Crystal record: W2Co3Pt4 (C2/m)

The starting structure is a calculated one from the Alexandria database (agm005630287).

How was it computed?
PBEsol: plane-wave DFT (our DFT code), gave the structure
HSE12: hybrid DFT (our DFT code), relaxed for itself
PET-OMat-S: machine-learned potential, relaxed for itself

Computing times, on virtual CPUs of a shared AMD EPYC server
Method | k-points | One run
PBEsol (our DFT code) | 9×9×4 | 79 s on 2 CPUs
TM (VASP) | 9×9×4 | not given
r2SCAN (our DFT code) | 9×9×4 | 73 s on 2 CPUs
HSE12 (our DFT code) | 9×9×4 | 1.7 min on 16 CPUs
HSE06 (our DFT code) | 9×9×4 | 1.9 min on 16 CPUs
PET-OMat-S | n/a | under 1 s on 1 CPU
PBEsol+DMFT (w2dynamics) | 10×10×10 | not given
One run is the wall time to compute the 9-atom cell from scratch, at fixed geometry with those k-points, plus any analysis of its bands, orbitals and charges, which differs between methods. DMFT's k-points and times are for primitive cells, which can have fewer atoms, and one run covers its bands and all the iterations of its loop.

HSE12 tends to make a metal's bands too wide and its moments too large, so a GGA is often nearer to measurement. HSE12 is a refit of the screened hybrid HSE06, with more exact exchange. The density of states is a broadened average over interpolated bands, and can be 20% or more from the value at the Fermi level itself. Bulk W2Co3Pt4 was computed with parallel spins. At its relaxed geometry under PBEsol, the lower of two antiparallel starts ends within 15 meV per magnetic atom, so the true order is left open.

Where are the atoms?
The crystal is monoclinic, C2/m (No. 12), with a = 8.596 Å, b = 3.771 Å, c = 7.962 Å, β = 109.6°. Its sites are Co 2a (0, 0, 0), 4i (0.325, 0, 0.447); W 4i (0.674, 0, 0.238); Pt 4i (0.008, 0, 0.334), 4i (0.335, 0, 0.110).

What is known of its stability?
At 0 K, PBEsol finds no imaginary vibration at the zone centre, though r2SCAN in our DFT code finds it unstable, with imaginary vibration at the zone centre (down to 113i cm⁻¹).

What does the calculation predict?
Property | PBEsol | HSE12 | PET-OMat-S
Formation energy (eV/atom) | −0.198 | n/a | −0.179
Spin moment per atom (μB) | 0.30 | 0.69 | n/a
Volume per atom (Å³) | 13.51 | n/a | 13.98
Bulk modulus (GPa) | 290 | n/a | 243
Density of states within 0.4 eV of E_F (states/eV per atom) | 0.87 | 0.32 | n/a
Shear modulus (GPa) | 136 | n/a | 109

It has no band gap in PBEsol, and the states at the Fermi level are mainly Co d and Pt d. It has none in HSE12 either. The force field EAM has no result, as it relaxes the crystal to another structure. Dynamical mean-field theory (PBEsol+DMFT in w2dynamics; U = 7.3 eV and J = 0.88 eV on Co d) describes the paramagnet at 600 K. Such results depend on U and J. The paramagnet is a Fermi liquid. It has a mass enhancement of 1.7 and unscreened d moments of up to 0.7 μB.